Orthorhombic HfVZrCrN4 from first principles

HfVZrCrN4 was modelled from Hf2ZrTiN4 (Pmmm; itself made from HfN by substitution) by replacing Ti by Cr, then replacing 50% of the Hf by V in an ordered pattern.

How was it computed?
We optimised the atoms and lattice with plane-wave r2SCAN in our DFT code, keeping the symmetry. For comparison we relaxed it with the hybrid HSE06 (our DFT code) and PBEsol (our DFT code).

Computing times, on virtual CPUs of a shared AMD EPYC server
Method | k-points | One run
r2SCAN (our DFT code) | 11×8×6 | 2.9 min on 1 CPU
PBEsol (our DFT code) | 11×8×6 | 1.7 min on 1 CPU
r2SCAN+SOC (VASP) | 11×8×6 | not given
r2SCAN+rVV10 (our DFT code) | 11×8×6 | 2.5 min on 2 CPUs
TM (VASP) | 11×8×6 | not given
HSE06 (our DFT code) | 9×7×5 | 1.7 min on 6 CPUs
HISS (our DFT code) | 9×7×5 | 1.7 min on 6 CPUs
One run is the wall time to compute the 8-atom cell from scratch, at fixed geometry with those k-points, plus any analysis of its bands, orbitals and charges, which differs between methods.

r2SCAN tends to overstate a metal's moments. HSE06 tends to make a metal's bands too wide and its moments too large, so a GGA is often nearer to measurement. The spins were started parallel, and another order may lie lower.

Where are the atoms?
data_HfVZrCrN4
_symmetry_space_group_name_H-M 'Pmm2'
_symmetry_Int_Tables_number 25
_cell_length_a 3.125
_cell_length_b 4.431
_cell_length_c 6.114
_cell_angle_alpha 90
_cell_angle_beta 90
_cell_angle_gamma 90
loop_
_atom_site_label
_atom_site_fract_x
_atom_site_fract_y
_atom_site_fract_z
N1 0 0.5 0.9878
N2 0.5 0 0.7771
N3 0 0.5 0.4943
N4 0.5 0 0.2438
Cr1 0 0 0.0014
Zr1 0 0 0.5201
V1 0.5 0.5 0.7417
Hf1 0.5 0.5 0.234

What is known of its stability?
At 0 K, PBEsol finds no imaginary vibration at the zone centre, though the machine-learned potential PET-OMat-S finds it unstable, with imaginary vibration in a supercell of 32 atoms (down to 104i cm⁻¹).

What does the calculation predict?
Property | r2SCAN | HSE06 | PBEsol
Formation energy (eV/atom) | −1.462 | −1.425 | −1.328
Spin moment per atom (μB) | 0.59 | 0.64 | 0.44
Volume per atom (Å³) | 10.58 | 10.60 | 10.16
Bulk modulus (GPa) | 236 | 238 | 261

It has no band gap in r2SCAN, and the states at the Fermi level are mainly V d and Cr d. It has none in HSE06 or HISS either. PBEsol+DMFT in the program w2dynamics has no result, as it moved more charge than its fixed density allows.